Relaxed structures: MgHf2O5

A uniaxial stress strained MgHf2O5 along [010]. Positive strain is tensile. Indices refer to the conventional cell of the ordered crystal (Cmcm). The atoms and the rest of the lattice relaxed, so that the only stress is the imposed one.

MgHf2O5 (Cmcm), -0.8% uniaxial strain along [010], relaxed in r2SCAN (VASP):
{"group": "Cmcm", "cell": {"a": 3.951, "b": 10.178, "c": 10.381}, "sites": [["Hf", "8f", 0, 0.1375, 0.5683], ["Mg", "4c", 0, 0.1862, 0.25], ["O", "4c", 0, 0.2285, 0.75], ["O", "8f", 0, 0.0495, 0.1134], ["O", "8f", 0, 0.3073, 0.067]]}

MgHf2O5 (Cmcm), -0.8% uniaxial strain along [010], relaxed in PBEsol (VASP):
{"group": "Cmcm", "cell": {"a": 3.948, "b": 10.174, "c": 10.377}, "sites": [["Hf", "8f", 0, 0.1376, 0.5679], ["Mg", "4c", 0, 0.1868, 0.25], ["O", "4c", 0, 0.2276, 0.75], ["O", "8f", 0, 0.0495, 0.1133], ["O", "8f", 0, 0.307, 0.0668]]}

MgHf2O5 (Cmcm), -1.6% uniaxial strain along [010], relaxed in r2SCAN (VASP):
{"group": "Cmcm", "cell": {"a": 3.964, "b": 10.096, "c": 10.4}, "sites": [["Hf", "8f", 0, 0.1381, 0.5685], ["Mg", "4c", 0, 0.1866, 0.25], ["O", "4c", 0, 0.2292, 0.75], ["O", "8f", 0, 0.05, 0.1132], ["O", "8f", 0, 0.3081, 0.0672]]}

MgHf2O5 (Cmcm), -1.6% uniaxial strain along [010], relaxed in PBEsol (VASP):
{"group": "Cmcm", "cell": {"a": 3.96, "b": 10.092, "c": 10.396}, "sites": [["Hf", "8f", 0, 0.1382, 0.5681], ["Mg", "4c", 0, 0.1871, 0.25], ["O", "4c", 0, 0.2283, 0.75], ["O", "8f", 0, 0.0499, 0.1131], ["O", "8f", 0, 0.3078, 0.067]]}

MgHf2O5 (Cmcm), -2.4% uniaxial strain along [010], relaxed in r2SCAN (VASP):
{"group": "Cmcm", "cell": {"a": 3.976, "b": 10.014, "c": 10.419}, "sites": [["Hf", "8f", 0, 0.1387, 0.5688], ["Mg", "4c", 0, 0.1869, 0.25], ["O", "4c", 0, 0.2299, 0.75], ["O", "8f", 0, 0.0504, 0.1131], ["O", "8f", 0, 0.309, 0.0673]]}

MgHf2O5 (Cmcm), -2.4% uniaxial strain along [010], relaxed in PBEsol (VASP):
{"group": "Cmcm", "cell": {"a": 3.973, "b": 10.01, "c": 10.416}, "sites": [["Hf", "8f", 0, 0.1388, 0.5684], ["Mg", "4c", 0, 0.1875, 0.25], ["O", "4c", 0, 0.229, 0.75], ["O", "8f", 0, 0.0504, 0.1129], ["O", "8f", 0, 0.3087, 0.0672]]}

MgHf2O5 (Cmcm), -2.4% uniaxial strain along [010], other dimensions held, relaxed in r2SCAN (VASP):
{"group": "Cmcm", "cell": {"a": 3.939, "b": 10.014, "c": 10.364}, "sites": [["Hf", "8f", 0, 0.1382, 0.5689], ["Mg", "4c", 0, 0.1873, 0.25], ["O", "4c", 0, 0.2306, 0.75], ["O", "8f", 0, 0.0506, 0.1136], ["O", "8f", 0, 0.3084, 0.0677]]}

MgHf2O5 (Cmcm), -2.4% uniaxial strain along [010], other dimensions held, relaxed in PBEsol (VASP):
{"group": "Cmcm", "cell": {"a": 3.935, "b": 10.01, "c": 10.358}, "sites": [["Hf", "8f", 0, 0.1383, 0.5685], ["Mg", "4c", 0, 0.1879, 0.25], ["O", "4c", 0, 0.2297, 0.75], ["O", "8f", 0, 0.0505, 0.1135], ["O", "8f", 0, 0.3081, 0.0675]]}
